Relaxed structures: LaYO3

One point defect at a time was put into LaYO3: O vacancy (site 1 of 3); Y-on-La antisite. The perfect cell has 30 atoms. Its lattice was held, and the atoms relaxed.

LaYO3 (C2/m), relaxed in PBEsol (Quantum ESPRESSO):
{"group": "C2/m", "cell": {"a": 13.413, "b": 3.758, "c": 6.6, "beta": 119.01}, "sites": [["La", "4i", 0.1328, 0, 0.7889], ["O", "4i", 0.067, 0, 0.3901], ["O", "4i", 0.0825, 0.5, 0.9277], ["O", "4i", 0.2441, 0.5, 0.7081], ["Y", "4i", 0.1227, 0.5, 0.2945]]}

A neutral O vacancy (site 1 of 3) in LaYO3 (C2/m), 30-atom cell, relaxed in PBEsol (Quantum ESPRESSO):
29
Lattice="-3.2346 0 5.7534 -3.5182 -5.6367 -5.7096 3.5182 -5.6367 5.7096" pbc="T T T"
La -3.274 -5.649 -2.975
O -5.009 -5.641 -1.429
O -2.752 -7.513 -1.242
O -2.735 -3.758 -1.142
Y -1.816 -9.394 0.276
Y -1.817 -5.67 0.276
Y -1.817 -1.845 0.276
O -3.99 -5.62 1.303
O 0.301 -5.615 1.337
O 0.301 -1.9 1.337
O 0.373 -9.394 1.4
O -1.732 -7.534 1.478
La 0.244 -7.503 2.735
La 0.25 -3.758 2.712
La -3.478 -7.526 3.028
La -3.502 -3.758 3.019
O -1.515 -3.758 4.233
O -1.491 -7.512 4.281
O -3.53 -9.394 4.428
O -3.58 -5.641 4.385
O -3.58 -1.875 4.385
O 0.766 -5.64 4.467
Y -1.429 -5.618 5.445
Y -1.429 -1.898 5.445
Y -1.401 -9.394 5.482
O -0.5 -3.758 6.946
O -0.472 -7.532 7.012
O 1.787 -5.619 7.187
La 0.04 -5.626 8.738

A neutral Y-on-La antisite in LaYO3 (C2/m), 30-atom cell, relaxed in PBEsol (Quantum ESPRESSO):
30
Lattice="-3.2346 0 5.7534 -3.5182 -5.6367 -5.7096 3.5182 -5.6367 5.7096" pbc="T T T"
Y -3.441 -5.637 -2.933
O -5.086 -5.637 -1.449
O -2.762 -7.307 -1.347
O -2.762 -3.966 -1.347
Y -1.828 -5.637 0.211
Y -1.814 -9.445 0.33
Y -1.814 -1.828 0.33
O -3.959 -5.637 1.274
O 0.328 -9.52 1.394
O -1.697 -7.52 1.436
O 0.459 -5.637 1.429
O -1.697 -3.753 1.436
O 0.328 -1.754 1.394
La 0.264 -7.578 2.7
La 0.264 -3.696 2.7
La -3.468 -7.484 3.007
La -3.468 -3.789 3.007
O -1.452 -7.554 4.267
O -1.452 -3.719 4.267
O -3.62 -9.364 4.404
O -3.454 -5.637 4.43
O -3.62 -1.91 4.404
O 0.816 -5.637 4.54
Y -1.436 -9.429 5.472
Y -1.395 -5.637 5.45
Y -1.436 -1.845 5.472
O -0.494 -7.581 6.994
O -0.494 -3.693 6.994
O 1.73 -5.637 7.267
La -0.059 -5.637 8.77
